Relaxed structures: CaScAu4

In CaScAu4, one Au atom in 16 (next to 5 Au, 4 Ca and 1 Sc) was replaced by Li or Pt. All runs used one cell of 24 atoms, in which the atoms and the lattice relaxed.

CaScAu4 (P4/mmm), relaxed in PBEsol (our DFT code):
{"group": "P4/mmm", "cell": {"a": 3.581, "c": 8.923}, "sites": [["Au", "2g", 0, 0, 0.3418], ["Au", "2h", 0.5, 0.5, 0.1776], ["Ca", "1a", 0, 0, 0], ["Sc", "1d", 0.5, 0.5, 0.5]]}

CaScAu4 (P4/mmm), relaxed in BEEF-vdW (VASP):
{"group": "P4/mmm", "cell": {"a": 3.684, "c": 9.185}, "sites": [["Au", "2g", 0, 0, 0.344], ["Au", "2h", 0.5, 0.5, 0.1747], ["Ca", "1a", 0, 0, 0], ["Sc", "1d", 0.5, 0.5, 0.5]]}

CaScAu4 (P4/mmm), relaxed in r2SCAN+SOC (our DFT code):
{"group": "P4/mmm", "cell": {"a": 3.617, "c": 8.951}, "sites": [["Au", "2g", 0, 0, 0.3424], ["Au", "2h", 0.5, 0.5, 0.177], ["Ca", "1a", 0, 0, 0], ["Sc", "1d", 0.5, 0.5, 0.5]]}

CaScAu4 (P4/mmm), relaxed in HSE06 (our DFT code):
{"group": "P4/mmm", "cell": {"a": 3.63, "c": 9.028}, "sites": [["Au", "2g", 0, 0, 0.3429], ["Au", "2h", 0.5, 0.5, 0.1777], ["Ca", "1a", 0, 0, 0], ["Sc", "1d", 0.5, 0.5, 0.5]]}

Li substituting for Au (next to 5 Au, 4 Ca and 1 Sc) in CaScAu4 (P4/mmm), 1 in 16, relaxed in r2SCAN (our DFT code):
{"group": "I4mm", "cell": {"a": 7.217, "c": 18.102}, "sites": [["Au", "2a", 0, 0, 0.1695], ["Au", "2a", 0, 0, 0.6607], ["Au", "2a", 0, 0, 0.8423], ["Au", "4b", 0, 0.5, 0.1596], ["Au", "4b", 0, 0.5, 0.3376], ["Au", "8c", 0.2385, 0.2385, 0.4199], ["Au", "8c", 0.2449, 0.2449, 0.0775], ["Ca", "8c", 0.2462, 0.2462, 0.7487], ["Li", "2a", 0, 0, 0.3464], ["Sc", "2a", 0, 0, 0.5058], ["Sc", "2a", 0, 0, 0.9992], ["Sc", "4b", 0, 0.5, 0.4986]]}

Li substituting for Au (next to 5 Au, 4 Ca and 1 Sc) in CaScAu4 (P4/mmm), 1 in 16, relaxed in PBEsol (our DFT code):
{"group": "I4mm", "cell": {"a": 7.128, "c": 17.993}, "sites": [["Au", "2a", 0, 0, 0.1654], ["Au", "2a", 0, 0, 0.6602], ["Au", "2a", 0, 0, 0.8424], ["Au", "4b", 0, 0.5, 0.1594], ["Au", "4b", 0, 0.5, 0.3385], ["Au", "8c", 0.2404, 0.2404, 0.4199], ["Au", "8c", 0.2463, 0.2463, 0.0781], ["Ca", "8c", 0.247, 0.247, 0.7489], ["Li", "2a", 0, 0, 0.3467], ["Sc", "2a", 0, 0, 0.5055], ["Sc", "2a", 0, 0, 0.9993], ["Sc", "4b", 0, 0.5, 0.4987]]}

Li substituting for Au (next to 5 Au, 4 Ca and 1 Sc) in CaScAu4 (P4/mmm), 1 in 16, relaxed in BEEF-vdW (VASP):
{"group": "I4mm", "cell": {"a": 7.339, "c": 18.47}, "sites": [["Au", "2a", 0, 0, 0.1719], ["Au", "2a", 0, 0, 0.662], ["Au", "2a", 0, 0, 0.8415], ["Au", "4b", 0, 0.5, 0.1602], ["Au", "4b", 0, 0.5, 0.3363], ["Au", "8c", 0.2358, 0.2358, 0.4202], ["Au", "8c", 0.2434, 0.2434, 0.0765], ["Ca", "8c", 0.2464, 0.2464, 0.7487], ["Li", "2a", 0, 0, 0.3477], ["Sc", "2a", 0, 0, 0.5072], ["Sc", "2a", 0, 0, 0.9983], ["Sc", "4b", 0, 0.5, 0.4984]]}

Li substituting for Au (next to 5 Au, 4 Ca and 1 Sc) in CaScAu4 (P4/mmm), 1 in 16, relaxed in r2SCAN+SOC (our DFT code):
{"group": "I4mm", "cell": {"a": 7.197, "c": 18.053}, "sites": [["Au", "2a", 0, 0, 0.1682], ["Au", "2a", 0, 0, 0.6601], ["Au", "2a", 0, 0, 0.8429], ["Au", "4b", 0, 0.5, 0.1591], ["Au", "4b", 0, 0.5, 0.3384], ["Au", "8c", 0.2393, 0.2393, 0.42], ["Au", "8c", 0.2453, 0.2453, 0.0776], ["Ca", "8c", 0.2463, 0.2463, 0.7488], ["Li", "2a", 0, 0, 0.3465], ["Sc", "2a", 0, 0, 0.5055], ["Sc", "2a", 0, 0, 0.9994], ["Sc", "4b", 0, 0.5, 0.4985]]}

Li substituting for Au (next to 5 Au, 4 Ca and 1 Sc) in CaScAu4 (P4/mmm), 1 in 16, relaxed in HSE06 (our DFT code):
{"group": "I4mm", "cell": {"a": 7.224, "c": 18.216}, "sites": [["Au", "2a", 0, 0, 0.1655], ["Au", "2a", 0, 0, 0.6602], ["Au", "2a", 0, 0, 0.8424], ["Au", "4b", 0, 0.5, 0.159], ["Au", "4b", 0, 0.5, 0.3387], ["Au", "8c", 0.2397, 0.2397, 0.4204], ["Au", "8c", 0.2463, 0.2463, 0.0775], ["Ca", "8c", 0.2471, 0.2471, 0.7488], ["Li", "2a", 0, 0, 0.3472], ["Sc", "2a", 0, 0, 0.5056], ["Sc", "2a", 0, 0, 0.9994], ["Sc", "4b", 0, 0.5, 0.4987]]}

Pt substituting for Au (next to 5 Au, 4 Ca and 1 Sc) in CaScAu4 (P4/mmm), 1 in 16, relaxed in r2SCAN (our DFT code):
{"group": "I4mm", "cell": {"a": 7.24, "c": 17.935}, "sites": [["Au", "2a", 0, 0, 0.1587], ["Au", "2a", 0, 0, 0.6642], ["Au", "2a", 0, 0, 0.835], ["Au", "4b", 0, 0.5, 0.1621], ["Au", "4b", 0, 0.5, 0.3375], ["Au", "8c", 0.2478, 0.2478, 0.5787], ["Au", "8c", 0.2482, 0.2482, 0.9206], ["Ca", "8c", 0.2456, 0.2456, 0.2509], ["Pt", "2a", 0, 0, 0.3465], ["Sc", "2a", 0, 0, 0.4971], ["Sc", "2a", 0, 0, 0.999], ["Sc", "4b", 0, 0.5, 0.4998]]}

Pt substituting for Au (next to 5 Au, 4 Ca and 1 Sc) in CaScAu4 (P4/mmm), 1 in 16, relaxed in PBEsol (our DFT code):
{"group": "I4mm", "cell": {"a": 7.15, "c": 17.833}, "sites": [["Au", "2a", 0, 0, 0.1576], ["Au", "2a", 0, 0, 0.6635], ["Au", "2a", 0, 0, 0.8359], ["Au", "4b", 0, 0.5, 0.1613], ["Au", "4b", 0, 0.5, 0.3385], ["Au", "8c", 0.2477, 0.2477, 0.5791], ["Au", "8c", 0.2482, 0.2482, 0.9204], ["Ca", "8c", 0.2458, 0.2458, 0.2508], ["Pt", "2a", 0, 0, 0.3464], ["Sc", "2a", 0, 0, 0.4973], ["Sc", "2a", 0, 0, 0.999], ["Sc", "4b", 0, 0.5, 0.4998]]}

Pt substituting for Au (next to 5 Au, 4 Ca and 1 Sc) in CaScAu4 (P4/mmm), 1 in 16, relaxed in BEEF-vdW (VASP):
{"group": "I4mm", "cell": {"a": 7.359, "c": 18.305}, "sites": [["Au", "2a", 0, 0, 0.1607], ["Au", "2a", 0, 0, 0.6645], ["Au", "2a", 0, 0, 0.8351], ["Au", "4b", 0, 0.5, 0.1628], ["Au", "4b", 0, 0.5, 0.3371], ["Au", "8c", 0.2481, 0.2481, 0.5779], ["Au", "8c", 0.2488, 0.2488, 0.9212], ["Ca", "8c", 0.2457, 0.2457, 0.2511], ["Pt", "2a", 0, 0, 0.3442], ["Sc", "2a", 0, 0, 0.496], ["Sc", "2a", 0, 0, 0.9993], ["Sc", "4b", 0, 0.5, 0.4998]]}

Pt substituting for Au (next to 5 Au, 4 Ca and 1 Sc) in CaScAu4 (P4/mmm), 1 in 16, relaxed in r2SCAN+SOC (our DFT code):
{"group": "I4mm", "cell": {"a": 7.223, "c": 17.88}, "sites": [["Au", "2a", 0, 0, 0.1575], ["Au", "2a", 0, 0, 0.6639], ["Au", "2a", 0, 0, 0.8354], ["Au", "4b", 0, 0.5, 0.1615], ["Au", "4b", 0, 0.5, 0.338], ["Au", "8c", 0.2481, 0.2481, 0.5788], ["Au", "8c", 0.2482, 0.2482, 0.9205], ["Ca", "8c", 0.2457, 0.2457, 0.2508], ["Pt", "2a", 0, 0, 0.3479], ["Sc", "2a", 0, 0, 0.4978], ["Sc", "2a", 0, 0, 0.9988], ["Sc", "4b", 0, 0.5, 0.4997]]}

Pt substituting for Au (next to 5 Au, 4 Ca and 1 Sc) in CaScAu4 (P4/mmm), 1 in 16, relaxed in HSE06 (our DFT code):
{"group": "I4mm", "cell": {"a": 7.245, "c": 18.041}, "sites": [["Au", "2a", 0, 0, 0.1562], ["Au", "2a", 0, 0, 0.6638], ["Au", "2a", 0, 0, 0.8352], ["Au", "4b", 0, 0.5, 0.1615], ["Au", "4b", 0, 0.5, 0.3385], ["Au", "8c", 0.2473, 0.2473, 0.5785], ["Au", "8c", 0.2477, 0.2477, 0.9208], ["Ca", "8c", 0.2454, 0.2454, 0.251], ["Pt", "2a", 0, 0, 0.3485], ["Sc", "2a", 0, 0, 0.4969], ["Sc", "2a", 0, 0, 0.9987], ["Sc", "4b", 0, 0.5, 0.4997]]}
